Relaxed structures: BaPtZnGa

One point defect at a time was put into BaPtZnGa: Ga vacancy; Ba vacancy; Ga-on-Pt antisite. The perfect cell has 32 atoms. Its lattice was held, and the atoms relaxed.

BaPtZnGa (R3m), relaxed in PBEsol:
{"group": "R3m", "cell": {"a": 4.403, "c": 16.983}, "sites": [["Ba", "3a", 0, 0, 0.0054], ["Ga", "3a", 0, 0, 0.4808], ["Pt", "3a", 0, 0, 0.8181], ["Zn", "3a", 0, 0, 0.1957]]}

A neutral Ga vacancy in BaPtZnGa (R3m), 32-atom cell, relaxed in PBEsol:
{"group": "R3m", "cell": {"a": 8.806, "c": 33.966}, "sites": [["Ba", "3a", 0, 0, 0.5008], ["Ba", "3a", 0, 0, 0.996], ["Ba", "9b", 0.0009, 0.5005, 0.4972], ["Ba", "9b", 0.0061, 0.5031, 0.9959], ["Ga", "3a", 0, 0, 0.7591], ["Ga", "9b", 0.007, 0.5035, 0.2593], ["Ga", "9b", 0.1669, 0.3338, 0.0933], ["Pt", "3a", 0, 0, 0.0905], ["Pt", "3a", 0, 0, 0.5953], ["Pt", "9b", 0.0116, 0.5058, 0.5913], ["Pt", "9b", 0.1671, 0.3342, 0.424], ["Zn", "3a", 0, 0, 0.4035], ["Zn", "3a", 0, 0, 0.8995], ["Zn", "9b", 0.0313, 0.5157, 0.9027], ["Zn", "9b", 0.1668, 0.3337, 0.735]]}

A neutral Ba vacancy in BaPtZnGa (R3m), 32-atom cell, relaxed in PBEsol:
{"group": "R3m", "cell": {"a": 8.806, "c": 33.966}, "sites": [["Ba", "3a", 0, 0, 0.4971], ["Ba", "9b", 0.0009, 0.5005, 0.9958], ["Ba", "9b", 0.0028, 0.5014, 0.4971], ["Ga", "3a", 0, 0, 0.2595], ["Ga", "3a", 0, 0, 0.7558], ["Ga", "9b", 0.0004, 0.5002, 0.7603], ["Ga", "9b", 0.1668, 0.3336, 0.59], ["Pt", "3a", 0, 0, 0.0935], ["Pt", "3a", 0, 0, 0.5938], ["Pt", "9b", 0.0005, 0.5003, 0.09], ["Pt", "9b", 0.1687, 0.3374, 0.9226], ["Zn", "3a", 0, 0, 0.4012], ["Zn", "3a", 0, 0, 0.9212], ["Zn", "9b", 0.1675, 0.335, 0.2344], ["Zn", "9b", 0.17, 0.3401, 0.7367]]}

A neutral Ga-on-Pt antisite in BaPtZnGa (R3m), 32-atom cell, relaxed in PBEsol:
{"group": "R3m", "cell": {"a": 8.806, "c": 33.966}, "sites": [["Ba", "3a", 0, 0, 0.498], ["Ba", "3a", 0, 0, 0.9966], ["Ba", "9b", 0.0091, 0.5046, 0.9977], ["Ba", "9b", 0.1668, 0.3336, 0.8307], ["Ga", "3a", 0, 0, 0.2538], ["Ga", "3a", 0, 0, 0.602], ["Ga", "3a", 0, 0, 0.7592], ["Ga", "9b", 0.0001, 0.5, 0.7593], ["Ga", "9b", 0.0004, 0.5002, 0.2591], ["Pt", "3a", 0, 0, 0.0904], ["Pt", "9b", 0.1667, 0.3334, 0.4248], ["Pt", "9b", 0.1667, 0.3334, 0.9239], ["Zn", "3a", 0, 0, 0.4028], ["Zn", "3a", 0, 0, 0.9024], ["Zn", "9b", 0.0003, 0.5001, 0.4023], ["Zn", "9b", 0.1668, 0.3337, 0.2338]]}
